Relaxed structures: PtTeSe4

One point defect at a time was put into a sheet of PtTeSe4: Se vacancy (next to 1 Pt and 2 Te); Se vacancy (next to 2 Pt and 1 Te); Pt-on-Se antisite (next to 2 Pt and 1 Te). The perfect cell has 36 atoms. Its lattice was held, and the atoms relaxed.

A sheet of PtTeSe4, relaxed in r2SCAN:
36
Lattice="6.5855 11.4241 0 -13.1792 -0.0047 0 0 0 16.1753" pbc="T T F"
Se -11.193 -0.004 6.512
Se -4.603 -0.002 6.512
Se -4.605 3.806 6.512
Se 1.985 3.808 6.512
Se -4.606 7.613 6.512
Se 1.983 7.615 6.512
Se -7.473 1.901 6.656
Se -0.883 1.903 6.656
Se -7.474 5.708 6.656
Se -0.885 5.711 6.656
Se -7.476 9.515 6.656
Se -0.886 9.518 6.656
Pt -6.59 -0.002 8.088
Pt 0 0 8.088
Te -9.885 1.9 8.088
Te -3.295 1.902 8.088
Pt -6.591 3.805 8.088
Pt -0.001 3.807 8.088
Te -3.297 5.71 8.088
Te 3.293 5.712 8.088
Pt -6.592 7.612 8.088
Pt -0.003 7.615 8.088
Te -3.298 9.517 8.088
Te 3.291 9.519 8.088
Se -5.707 1.902 9.519
Se 0.882 1.904 9.519
Se -5.709 5.709 9.519
Se 0.881 5.711 9.519
Se -5.71 9.516 9.519
Se 0.879 9.518 9.519
Se -8.576 -0.003 9.663
Se -1.986 -0.001 9.663
Se -8.577 3.804 9.663
Se -1.988 3.807 9.663
Se -8.578 7.611 9.663
Se -1.989 7.614 9.663

A sheet of PtTeSe4, relaxed in PBEsol:
36
Lattice="6.4717 11.3564 0 -12.9517 -0.0047 0 0 0 16.1753" pbc="T T F"
Se -10.996 -0.004 6.505
Se -4.52 -0.002 6.505
Se -4.522 3.783 6.505
Se 1.954 3.785 6.505
Se -4.523 7.568 6.505
Se 1.953 7.57 6.505
Se -7.325 1.89 6.652
Se -0.849 1.892 6.652
Se -7.326 5.674 6.652
Se -0.85 5.677 6.652
Se -7.328 9.459 6.652
Se -0.852 9.461 6.652
Pt -6.476 -0.002 8.088
Pt 0 0 8.088
Te -9.714 1.889 8.088
Te -3.239 1.891 8.088
Pt -6.477 3.782 8.088
Pt -0.001 3.785 8.088
Te -3.24 5.676 8.088
Te 3.236 5.678 8.088
Pt -6.479 7.567 8.088
Pt -0.003 7.569 8.088
Te -3.241 9.461 8.088
Te 3.235 9.463 8.088
Se -5.628 1.89 9.523
Se 0.848 1.893 9.523
Se -5.63 5.675 9.523
Se 0.846 5.677 9.523
Se -5.631 9.46 9.523
Se 0.845 9.462 9.523
Se -8.431 -0.003 9.67
Se -1.956 -0.001 9.67
Se -8.433 3.782 9.67
Se -1.957 3.784 9.67
Se -8.434 7.566 9.67
Se -1.958 7.569 9.67

A sheet of PtTeSe4, relaxed in HSE06:
36
Lattice="6.5259 11.3756 0 -13.06 -0.0047 0 0 0 16.1753" pbc="T T F"
Se -11.083 -0.004 6.522
Se -4.553 -0.002 6.522
Se -4.555 3.789 6.522
Se 1.975 3.792 6.522
Se -4.556 7.581 6.522
Se 1.974 7.583 6.522
Se -7.403 1.893 6.666
Se -0.873 1.895 6.666
Se -7.405 5.684 6.666
Se -0.875 5.686 6.666
Se -7.406 9.475 6.666
Se -0.876 9.477 6.666
Pt -6.53 -0.002 8.088
Pt 0 0 8.088
Te -9.796 1.892 8.088
Te -3.266 1.894 8.088
Pt -6.531 3.789 8.088
Pt -0.001 3.791 8.088
Te -3.267 5.685 8.088
Te 3.263 5.688 8.088
Pt -6.533 7.58 8.088
Pt -0.003 7.582 8.088
Te -3.268 9.477 8.088
Te 3.262 9.479 8.088
Se -5.658 1.894 9.509
Se 0.872 1.896 9.509
Se -5.66 5.685 9.509
Se 0.87 5.687 9.509
Se -5.661 9.476 9.509
Se 0.869 9.478 9.509
Se -8.507 -0.003 9.654
Se -1.977 -0.001 9.654
Se -8.508 3.788 9.654
Se -1.978 3.79 9.654
Se -8.509 7.579 9.654
Se -1.979 7.581 9.654

A neutral Se vacancy (next to 1 Pt and 2 Te) in a sheet of PtTeSe4, 36-atom cell, relaxed in r2SCAN:
35
Lattice="6.5855 11.4241 0 -13.1792 -0.0047 0 0 0 16.1753" pbc="T T F"
Se -4.586 3.806 6.471
Se -4.597 7.706 6.534
Se 1.992 11.329 6.534
Se -7.436 1.889 6.588
Se -7.438 5.72 6.588
Se 1.998 7.671 6.574
Se -4.593 11.364 6.574
Se -0.641 2.029 6.742
Se -0.643 5.585 6.742
Se -0.993 9.441 6.694
Se -7.583 9.593 6.694
Pt -6.624 0.012 8.029
Te -9.93 2.001 7.985
Pt -6.561 3.805 8.005
Te -9.931 5.607 7.985
Pt -6.627 7.597 8.029
Pt -13.16 0.017 8.143
Te -3.211 1.986 8.119
Te -3.212 5.626 8.119
Pt 0.017 7.593 8.143
Te -3.371 9.459 8.116
Te 3.218 9.577 8.116
Pt 0.244 3.807 8.182
Se -5.639 1.875 9.393
Se -5.641 5.736 9.393
Se -8.632 0.272 9.495
Se -8.635 7.336 9.495
Se 1.038 1.893 9.552
Se -8.578 3.804 9.589
Se 1.036 5.722 9.552
Se -5.831 9.457 9.56
Se 0.759 9.577 9.56
Se -1.963 0.105 9.702
Se -1.966 7.508 9.702
Se -2.715 3.806 9.981

A neutral Se vacancy (next to 1 Pt and 2 Te) in a sheet of PtTeSe4, 36-atom cell, relaxed in PBEsol:
35
Lattice="6.4717 11.3564 0 -12.9517 -0.0047 0 0 0 16.1753" pbc="T T F"
Se -4.522 3.783 6.442
Se -4.509 7.66 6.529
Se 1.965 11.263 6.529
Se -7.315 1.877 6.607
Se -7.316 5.688 6.607
Se 1.96 7.609 6.572
Se -4.517 11.314 6.572
Se -0.58 2.008 6.723
Se -0.581 5.56 6.723
Se -0.954 9.39 6.7
Se -7.43 9.53 6.7
Pt -6.503 0.013 8.035
Te -9.79 2.022 7.989
Pt -6.448 3.782 8.01
Te 3.16 5.545 7.989
Pt -6.505 7.552 8.035
Pt -12.936 0.013 8.15
Te -3.143 1.962 8.056
Te -3.145 5.606 8.056
Pt 0.013 7.552 8.15
Te -3.299 9.429 8.146
Te 3.177 9.495 8.146
Pt 0.231 3.785 8.194
Se -5.518 1.875 9.385
Se -5.519 5.69 9.385
Se -8.482 0.264 9.508
Se -8.484 7.299 9.508
Se 0.972 1.882 9.576
Se -8.414 3.782 9.612
Se 0.97 5.688 9.576
Se -5.746 9.405 9.57
Se 0.729 9.517 9.57
Se -1.954 0.106 9.699
Se -1.956 7.462 9.699
Se -2.672 3.784 9.937

A neutral Se vacancy (next to 1 Pt and 2 Te) in a sheet of PtTeSe4, 36-atom cell, relaxed in HSE06:
35
Lattice="6.5259 11.3756 0 -13.06 -0.0047 0 0 0 16.1753" pbc="T T F"
Se -4.563 3.789 6.449
Se -4.557 7.711 6.539
Se 1.972 11.244 6.539
Se -7.361 1.884 6.581
Se -7.362 5.693 6.581
Se 1.994 7.659 6.606
Se -4.537 11.296 6.606
Se -0.588 2.023 6.744
Se -0.589 5.559 6.744
Se -1.018 9.394 6.722
Se -7.548 9.558 6.722
Pt -6.572 0.009 8.021
Te -9.831 1.986 8.012
Pt -6.499 3.789 7.991
Te -9.832 5.589 8.012
Pt -6.575 7.568 8.021
Te -3.172 1.985 8.094
Te -3.173 5.595 8.094
Te -3.361 9.41 8.122
Te 3.169 9.545 8.122
Pt -13.044 0.019 8.154
Pt 0.271 3.791 8.194
Pt 0.014 7.559 8.154
Se -5.568 1.861 9.354
Se -5.569 5.717 9.354
Se -8.549 0.302 9.496
Se -8.552 7.274 9.496
Se 1.044 1.868 9.557
Se -8.513 3.788 9.585
Se 1.043 5.715 9.557
Se -5.82 9.411 9.569
Se 0.71 9.543 9.569
Se -1.959 0.16 9.693
Se -1.962 7.421 9.693
Se -2.709 3.79 9.932

A neutral Se vacancy (next to 2 Pt and 1 Te) in a sheet of PtTeSe4, 36-atom cell, relaxed in r2SCAN:
35
Lattice="6.5855 11.4241 0 -13.1792 -0.0047 0 0 0 16.1753" pbc="T T F"
Se -4.675 0.018 6.495
Se -4.676 3.786 6.495
Se -4.591 7.64 6.495
Se 1.999 7.589 6.495
Se -11.126 0.095 6.584
Se 2.052 3.709 6.584
Se -0.876 5.794 6.568
Se -7.467 9.432 6.568
Se -0.86 1.903 6.668
Se -7.461 5.694 6.665
Se -0.873 9.532 6.665
Se -7.697 1.901 6.896
Pt 0.008 3.816 7.986
Te -3.302 5.69 8.017
Te 3.286 9.539 8.017
Pt -6.585 11.411 7.986
Pt -6.62 0.004 8.14
Te -3.287 1.902 8.061
Pt -6.622 3.798 8.14
Te -9.867 5.72 8.116
Pt -6.576 7.63 8.064
Pt 0.013 7.596 8.064
Te -3.278 9.505 8.116
Te -10.09 1.9 8.343
Se -5.661 5.733 9.498
Se 0.898 5.683 9.489
Se -5.693 9.544 9.489
Se 0.927 9.495 9.498
Se -1.913 0.032 9.571
Se -5.704 1.902 9.575
Se -1.914 3.773 9.571
Se -1.984 7.573 9.631
Se -8.574 7.652 9.631
Se -8.565 3.842 9.711
Se -1.978 11.383 9.711

A neutral Se vacancy (next to 2 Pt and 1 Te) in a sheet of PtTeSe4, 36-atom cell, relaxed in PBEsol:
35
Lattice="6.4717 11.3564 0 -12.9517 -0.0047 0 0 0 16.1753" pbc="T T F"
Se -4.6 0.021 6.493
Se -4.601 3.76 6.493
Se 1.969 7.542 6.483
Se -4.507 7.595 6.483
Se -10.93 0.087 6.557
Se 2.02 3.694 6.557
Se -0.829 5.747 6.57
Se -7.306 9.389 6.57
Se -0.849 1.892 6.657
Se -7.301 5.664 6.665
Se -0.827 9.472 6.665
Se -7.566 1.89 6.907
Pt -12.936 0 7.987
Pt 0.014 3.78 7.987
Te -3.239 5.653 8.019
Te 3.236 9.485 8.019
Pt -6.51 0.002 8.147
Te -3.249 1.891 8.064
Pt -6.511 3.778 8.147
Te -9.692 5.685 8.107
Pt 0.02 7.543 8.068
Pt -6.456 7.594 8.068
Te -3.217 9.449 8.107
Te -9.945 1.889 8.333
Se 0.871 5.633 9.492
Se -5.577 5.706 9.505
Se 0.898 9.431 9.505
Se -5.606 9.504 9.492
Se -1.88 0.028 9.578
Se -5.635 1.89 9.589
Se -1.881 3.755 9.578
Se -1.953 7.524 9.636
Se -8.429 7.611 9.636
Se -8.434 3.82 9.718
Se -1.961 11.315 9.718

A neutral Se vacancy (next to 2 Pt and 1 Te) in a sheet of PtTeSe4, 36-atom cell, relaxed in HSE06:
35
Lattice="6.5259 11.3756 0 -13.06 -0.0047 0 0 0 16.1753" pbc="T T F"
Se -4.622 0.025 6.51
Se -4.623 3.763 6.51
Se -4.547 7.596 6.502
Se 1.983 7.567 6.502
Se -11.026 0.097 6.576
Se 2.033 3.691 6.576
Se -0.843 5.76 6.575
Se -7.375 9.401 6.575
Se -0.876 1.895 6.681
Se -7.386 5.677 6.676
Se -0.857 9.485 6.676
Se -7.641 1.893 6.912
Pt -13.053 -0.004 7.99
Pt 0.005 3.791 7.99
Te -3.275 5.663 8
Te 3.254 9.501 8
Pt -6.562 0 8.142
Te -3.252 1.894 8.09
Pt -6.563 3.786 8.142
Te -9.771 5.698 8.131
Pt -6.511 7.598 8.067
Pt 0.019 7.564 8.067
Te -3.242 9.462 8.131
Te -10.006 1.892 8.287
Se -5.597 5.704 9.48
Se 0.894 5.654 9.487
Se -5.637 9.509 9.487
Se 0.931 9.459 9.48
Se -1.905 0.026 9.574
Se -5.676 1.894 9.577
Se -1.906 3.764 9.574
Se -1.98 7.546 9.619
Se -8.51 7.615 9.619
Se -8.502 3.84 9.7
Se -1.974 11.321 9.7

A neutral Pt-on-Se antisite (next to 2 Pt and 1 Te) in a sheet of PtTeSe4, 36-atom cell, relaxed in r2SCAN:
36
Lattice="6.5855 11.4241 0 -13.1792 -0.0047 0 0 0 16.1753" pbc="T T F"
Se -11.194 0.001 6.492
Se 1.984 3.803 6.492
Se -4.584 7.564 6.52
Se 2.005 7.664 6.52
Se -4.612 0.024 6.553
Se -0.934 1.903 6.608
Se -4.614 3.78 6.553
Se -0.892 5.767 6.592
Se -7.482 9.459 6.592
Se -7.444 5.685 6.668
Se -0.856 9.542 6.668
Se -7.524 1.901 6.777
Pt -0.015 3.835 7.973
Pt -6.607 11.391 7.973
Pt -6.593 0.004 8.137
Te -3.276 1.902 8.139
Pt -6.594 3.798 8.137
Te -9.855 5.694 8.098
Te -3.301 5.704 8.078
Pt -6.582 7.613 8.07
Pt 0.008 7.614 8.07
Te -3.267 9.53 8.098
Te 3.287 9.525 8.078
Te -10.13 1.9 8.235
Pt 0.804 1.904 9.464
Se -5.676 5.744 9.528
Se 0.888 5.679 9.476
Se -5.703 9.548 9.476
Se 0.912 9.483 9.528
Se -5.725 1.902 9.577
Se -1.87 0.045 9.668
Se -8.589 3.83 9.677
Se -1.871 3.761 9.668
Se -8.569 7.609 9.65
Se -1.979 7.616 9.65
Se -2.002 11.395 9.677

A neutral Pt-on-Se antisite (next to 2 Pt and 1 Te) in a sheet of PtTeSe4, 36-atom cell, relaxed in PBEsol:
36
Lattice="6.4717 11.3564 0 -12.9517 -0.0047 0 0 0 16.1753" pbc="T T F"
Se -10.974 0.002 6.483
Se 1.976 3.779 6.483
Se -4.494 7.52 6.518
Se 1.982 7.618 6.518
Se -4.544 0.022 6.551
Se -0.907 1.892 6.574
Se -4.546 3.76 6.551
Se -0.86 5.741 6.575
Se -7.338 9.395 6.575
Se -7.291 5.645 6.665
Se -0.816 9.491 6.665
Se -7.409 1.89 6.806
Pt -0.015 3.814 7.942
Pt -6.494 11.322 7.942
Te -3.225 1.891 8.122
Te -9.69 5.661 8.086
Te -3.229 5.661 8.093
Pt -6.467 7.57 8.067
Pt 0.009 7.566 8.067
Te -3.215 9.473 8.086
Te 3.246 9.477 8.093
Pt -6.483 0.002 8.152
Pt -6.484 3.778 8.152
Te -9.966 1.889 8.283
Pt 0.711 1.893 9.474
Se 0.85 5.636 9.464
Se -5.595 5.717 9.533
Se 0.88 9.42 9.533
Se -5.627 9.501 9.464
Se -5.636 1.89 9.587
Se -1.811 0.064 9.668
Se -1.813 3.719 9.668
Se -8.448 3.808 9.699
Se -8.42 7.569 9.658
Se -1.944 7.566 9.658
Se -1.975 11.327 9.699
